Relaxed structures: Ag3CuPd2Sn2

In Ag3CuPd2Sn2, every Pd atom was replaced by Co, Ni or Au. Each began in the structure of Ag3CuPd2Sn2, and the atoms and the lattice relaxed within its symmetry.

Ag3CuPd2Sn2 (Pm), relaxed in r2SCAN:
{"group": "Pm", "cell": {"a": 4.85, "b": 4.623, "c": 6.061, "beta": 90.28}, "sites": [["Ag", "1a", 0.1865, 0, 0.7497], ["Ag", "1a", 0.6896, 0, 0.4924], ["Ag", "1b", 0.3134, 0.5, 0.0064], ["Cu", "1b", 0.8236, 0.5, 0.2459], ["Pd", "1a", 0.1785, 0, 0.2524], ["Pd", "1b", 0.8087, 0.5, 0.7523], ["Sn", "1a", 0.701, 0, 0.0097], ["Sn", "1b", 0.2987, 0.5, 0.4912]]}

Ag3CuAu2Sn2 (Pm), relaxed in r2SCAN:
{"group": "Pm", "cell": {"a": 5.033, "b": 4.72, "c": 6.111, "beta": 90.02}, "sites": [["Ag", "1a", 0.1743, 0, 0.2501], ["Ag", "1a", 0.6751, 0, 0.5033], ["Ag", "1b", 0.3264, 0.5, 0.9954], ["Au", "1a", 0.1544, 0, 0.7476], ["Au", "1b", 0.828, 0.5, 0.2473], ["Cu", "1b", 0.8425, 0.5, 0.7572], ["Sn", "1a", 0.6815, 0, 0.9901], ["Sn", "1b", 0.3179, 0.5, 0.5091]]}

Ag3CuCo2Sn2 (Pm), held on the lattice of Ag3CuPd2Sn2, spin-polarized, relaxed in PBEsol:
{"group": "Pm", "cell": {"a": 4.851, "b": 4.59, "c": 5.935, "beta": 90.28}, "sites": [["Ag", "1a", 0.179, 0, 0.7483], ["Ag", "1a", 0.6969, 0, 0.4924], ["Ag", "1b", 0.3043, 0.5, 0.0043], ["Co", "1a", 0.1835, 0, 0.253], ["Co", "1b", 0.7981, 0.5, 0.7558], ["Cu", "1b", 0.8342, 0.5, 0.2464], ["Sn", "1a", 0.7006, 0, 0.0097], ["Sn", "1b", 0.3035, 0.5, 0.49]]}
